Computed properties of Ir8Ge3Si (Pmm2)

Ir8Ge3Si was modelled from Ni8Ge3Si (Pmm2; itself made from Ni2Ge by substitution) by replacing Ni by Pd, then replacing Pd by Ir.

Method
PBEsol: plane-wave DFT (VASP), gave the structure
MACE-MPA-0: machine-learned potential, relaxed for itself

Computing times, on virtual CPUs of a shared Intel Xeon server
Method | k-points | One run
PBEsol (VASP) | 8×6×5 | 1.8 min on 4 CPUs
revTPSS (VASP) | 8×6×5 | 2.4 min on 8 CPUs
MACE-MPA-0 | n/a | under 1 s on 1 CPU
One run is the wall time to compute the 12-atom cell from scratch, at fixed geometry with those k-points, plus any analysis of its bands, orbitals and charges, which differs between methods.

A machine-learned potential finds that this structure, once disturbed, distorts and gains at least 87 meV per atom. The density of states is a broadened average over interpolated bands, and can be 20% or more from the value at the Fermi level itself.

Structure
The crystal is orthorhombic (Pmm2). Its primitive cell in extended XYZ format, in Å:
12
Lattice="0 4.3509 0 5.4739 0 0 0 0 -7.1104" pbc="T T T"
Si 2.737 0 -4.869
Ir 2.737 2.175 -5.966
Ir 0 0 -4.669
Ir 4.093 0 -7.077
Ir 1.38 0 -7.077
Ir 2.737 0 -2.479
Ir 0 2.175 -1.124
Ir 4.096 2.175 -3.572
Ir 1.378 2.175 -3.572
Ge 0 2.175 -5.821
Ge 0 0 -2.259
Ge 2.737 2.175 -1.286

Properties
Formation energy (eV/atom): PBEsol gives −0.103, MACE-MPA-0 gives −0.067
Volume per atom (Å³): PBEsol gives 14.11, MACE-MPA-0 gives 14.44
Density of states within 0.4 eV of E_F (states/eV per atom): PBEsol gives 0.49

It has no band gap in PBEsol, and the states at the Fermi level are mainly Ir d.

Stability
At 0 K, MACE-MPA-0 finds it unstable, with imaginary vibration at the zone centre (down to 99i cm⁻¹).